Relaxed structures: HfZrTi2Ge2Si6

In HfZrTi2Ge2Si6, every Hf atom was replaced by V, Nb or Ta. Each began in the structure of HfZrTi2Ge2Si6, and the atoms and the lattice relaxed within its symmetry.

ZrVTi2Ge2Si6 (C2), relaxed in PBEsol (Quantum ESPRESSO):
{"group": "C2", "cell": {"a": 8.61, "b": 8.315, "c": 4.842, "beta": 90.05}, "sites": [["Ge", "2a", 0, 0.1736, 0], ["Ge", "2b", 0, 0.6599, 0.5], ["Si", "2a", 0, 0.8273, 0], ["Si", "2b", 0, 0.3435, 0.5], ["Si", "4c", 0.2416, 0.5858, 0.2394], ["Si", "4c", 0.2417, 0.4105, 0.7587], ["Ti", "4c", 0.2498, 0.2512, 0.2527], ["V", "2a", 0, 0.5001, 0], ["Zr", "2b", 0, 0.0005, 0.5]]}

ZrNbTi2Ge2Si6 (C2), relaxed in PBEsol (Quantum ESPRESSO):
{"group": "C2", "cell": {"a": 8.698, "b": 8.407, "c": 4.902, "beta": 90.05}, "sites": [["Ge", "2a", 0, 0.1668, 0], ["Ge", "2b", 0, 0.6618, 0.5], ["Nb", "2a", 0, 0.5, 0], ["Si", "2a", 0, 0.8335, 0], ["Si", "2b", 0, 0.3415, 0.5], ["Si", "4c", 0.2463, 0.4068, 0.7525], ["Si", "4c", 0.2464, 0.5898, 0.2471], ["Ti", "4c", 0.2499, 0.2514, 0.25], ["Zr", "2b", 0, 0.0003, 0.5]]}

ZrTaTi2Ge2Si6 (C2), relaxed in PBEsol (Quantum ESPRESSO):
{"group": "C2", "cell": {"a": 8.693, "b": 8.404, "c": 4.899, "beta": 90.05}, "sites": [["Ge", "2a", 0, 0.1664, 0], ["Ge", "2b", 0, 0.662, 0.5], ["Si", "2a", 0, 0.8336, 0], ["Si", "2b", 0, 0.3416, 0.5], ["Si", "4c", 0.2464, 0.4066, 0.7521], ["Si", "4c", 0.2465, 0.5901, 0.2476], ["Ta", "2a", 0, 0.4999, 0], ["Ti", "4c", 0.2498, 0.2514, 0.2497], ["Zr", "2b", 0, 0.0003, 0.5]]}

ZrVTi2Ge2Si6 (C2), held on the lattice of HfZrTi2Ge2Si6, relaxed in r2SCAN (VASP):
{"group": "C2", "cell": {"a": 8.793, "b": 8.561, "c": 4.984, "beta": 90.13}, "sites": [["Ge", "2a", 0, 0.1729, 0], ["Ge", "2b", 0, 0.6582, 0.5], ["Si", "2a", 0, 0.8278, 0], ["Si", "2b", 0, 0.3451, 0.5], ["Si", "4c", 0.2411, 0.588, 0.2383], ["Si", "4c", 0.2412, 0.4083, 0.7594], ["Ti", "4c", 0.2498, 0.2518, 0.2526], ["V", "2a", 0, 0.4997, 0], ["Zr", "2b", 0, 0, 0.5]]}

ZrVTi2Ge2Si6 (C2), held on the lattice of HfZrTi2Ge2Si6, relaxed in PBEsol (Quantum ESPRESSO):
{"group": "C2", "cell": {"a": 8.765, "b": 8.479, "c": 4.955, "beta": 90.07}, "sites": [["Ge", "2a", 0, 0.1735, 0], ["Ge", "2b", 0, 0.66, 0.5], ["Si", "2a", 0, 0.8273, 0], ["Si", "2b", 0, 0.3433, 0.5], ["Si", "4c", 0.2413, 0.5858, 0.2392], ["Si", "4c", 0.2414, 0.4104, 0.7587], ["Ti", "4c", 0.2498, 0.2515, 0.2521], ["V", "2a", 0, 0.5, 0], ["Zr", "2b", 0, 0.0004, 0.5]]}
